Relaxed structures: WMoRh2

Superlattices of WMoRh2 and WMoRu2 were built with (001) interfaces. Each has n planes of Rh and then n of Ru, and n was varied. Each stands free: its atoms and lattice relaxed, so the two kinds of layer share one in-plane lattice. The two pure crystals are given unstrained, in the same structure.

WMoRuRh (P4mm), 1 + 1 superlattice, relaxed in PBEsol (Quantum ESPRESSO):
{"group": "P4mm", "cell": {"a": 2.74, "c": 7.669}, "sites": [["Mo", "1a", 0, 0, 0.4961], ["Rh", "1b", 0.5, 0.5, 0.7503], ["Ru", "1b", 0.5, 0.5, 0.2509], ["W", "1a", 0, 0, 0.0027]]}

WMoRuRh (P4/mmm), 2 + 2 superlattice, relaxed in PBEsol (Quantum ESPRESSO):
{"group": "P4/mmm", "cell": {"a": 2.738, "c": 15.357}, "sites": [["Mo", "1a", 0, 0, 0], ["Mo", "1b", 0, 0, 0.5], ["Rh", "2h", 0.5, 0.5, 0.3751], ["Ru", "2h", 0.5, 0.5, 0.1248], ["W", "2g", 0, 0, 0.2484]]}

WMoRuRh (P4mm), 3 + 3 superlattice, relaxed in r2SCAN (VASP):
{"group": "P4mm", "cell": {"a": 2.751, "c": 23.257}, "sites": [["Mo", "1a", 0, 0, 0.1668], ["Mo", "1a", 0, 0, 0.4983], ["Mo", "1a", 0, 0, 0.8336], ["Rh", "1b", 0.5, 0.5, 0.5835], ["Rh", "1b", 0.5, 0.5, 0.7498], ["Rh", "1b", 0.5, 0.5, 0.917], ["Ru", "1b", 0.5, 0.5, 0.0838], ["Ru", "1b", 0.5, 0.5, 0.2501], ["Ru", "1b", 0.5, 0.5, 0.4163], ["W", "1a", 0, 0, 0.0014], ["W", "1a", 0, 0, 0.3332], ["W", "1a", 0, 0, 0.6662]]}

WMoRuRh (P4mm), 3 + 3 superlattice, relaxed in PBEsol (Quantum ESPRESSO):
{"group": "P4mm", "cell": {"a": 2.734, "c": 23.098}, "sites": [["Mo", "1a", 0, 0, 0.1668], ["Mo", "1a", 0, 0, 0.4985], ["Mo", "1a", 0, 0, 0.8335], ["Rh", "1b", 0.5, 0.5, 0.5834], ["Rh", "1b", 0.5, 0.5, 0.7499], ["Rh", "1b", 0.5, 0.5, 0.9169], ["Ru", "1b", 0.5, 0.5, 0.0839], ["Ru", "1b", 0.5, 0.5, 0.25], ["Ru", "1b", 0.5, 0.5, 0.4164], ["W", "1a", 0, 0, 0.0014], ["W", "1a", 0, 0, 0.3332], ["W", "1a", 0, 0, 0.6662]]}

WMoRuRh (P4/mmm), 4 + 4 superlattice, relaxed in r2SCAN (VASP):
{"group": "P4/mmm", "cell": {"a": 2.75, "c": 31.019}, "sites": [["Mo", "2g", 0, 0, 0.1248], ["Mo", "2g", 0, 0, 0.3747], ["Rh", "2h", 0.5, 0.5, 0.3121], ["Rh", "2h", 0.5, 0.5, 0.4374], ["Ru", "2h", 0.5, 0.5, 0.0623], ["Ru", "2h", 0.5, 0.5, 0.1871], ["W", "1a", 0, 0, 0], ["W", "1b", 0, 0, 0.5], ["W", "2g", 0, 0, 0.2491]]}

WMoRuRh (P4/mmm), 4 + 4 superlattice, relaxed in PBEsol (Quantum ESPRESSO):
{"group": "P4/mmm", "cell": {"a": 2.733, "c": 30.824}, "sites": [["Mo", "2g", 0, 0, 0.1249], ["Mo", "2g", 0, 0, 0.3747], ["Rh", "2h", 0.5, 0.5, 0.3122], ["Rh", "2h", 0.5, 0.5, 0.4373], ["Ru", "2h", 0.5, 0.5, 0.0624], ["Ru", "2h", 0.5, 0.5, 0.187], ["W", "1a", 0, 0, 0], ["W", "1b", 0, 0, 0.5], ["W", "2g", 0, 0, 0.2491]]}

WMoRu2 (P4/mmm), relaxed in PBEsol (Quantum ESPRESSO):
{"group": "P4/mmm", "cell": {"a": 2.752, "c": 7.614}, "sites": [["Mo", "1b", 0, 0, 0.5], ["Ru", "2h", 0.5, 0.5, 0.2508], ["W", "1a", 0, 0, 0]]}
